Relaxed structures: Pt2Te3

In Pt2Te3, a fraction x of the Pt atoms was replaced by Pd. Every composition used one cell of 20 atoms with 8 of these sites, and the atoms and the lattice relaxed.

Pt2Te3 (C2/m), relaxed in PBEsol (VASP):
{"group": "C2/m", "cell": {"a": 6.946, "b": 4.013, "c": 16.946, "beta": 97.87}, "sites": [["Pt", "4i", 0.0515, 0, 0.1535], ["Pt", "4i", 0.1526, 0, 0.4577], ["Te", "4i", 0.038, 0.5, 0.6141], ["Te", "4i", 0.142, 0.5, 0.9265], ["Te", "4i", 0.2455, 0.5, 0.2353]]}

Pd3PtTe6 (Cm), relaxed in PBEsol (VASP):
{"group": "Cm", "cell": {"a": 6.959, "b": 4.022, "c": 16.685, "beta": 97.99}, "sites": [["Pd", "2a", 0.0512, 0, 0.1528], ["Pd", "2a", 0.3475, 0.5, 0.5426], ["Pd", "2a", 0.4482, 0.5, 0.8459], ["Pt", "2a", 0.1534, 0, 0.4592], ["Te", "2a", 0.0382, 0.5, 0.6163], ["Te", "2a", 0.1415, 0.5, 0.9269], ["Te", "2a", 0.2449, 0.5, 0.235], ["Te", "2a", 0.2543, 0, 0.7629], ["Te", "2a", 0.3577, 0, 0.0715], ["Te", "2a", 0.4631, 0, 0.3869]]}

Pd2Te3 (C2/m), relaxed in PBEsol (VASP):
{"group": "C2/m", "cell": {"a": 6.977, "b": 4.028, "c": 16.555, "beta": 97.99}, "sites": [["Pd", "4i", 0.052, 0, 0.1544], ["Pd", "4i", 0.1533, 0, 0.4593], ["Te", "4i", 0.037, 0.5, 0.6137], ["Te", "4i", 0.1412, 0.5, 0.9271], ["Te", "4i", 0.2457, 0.5, 0.2376]]}
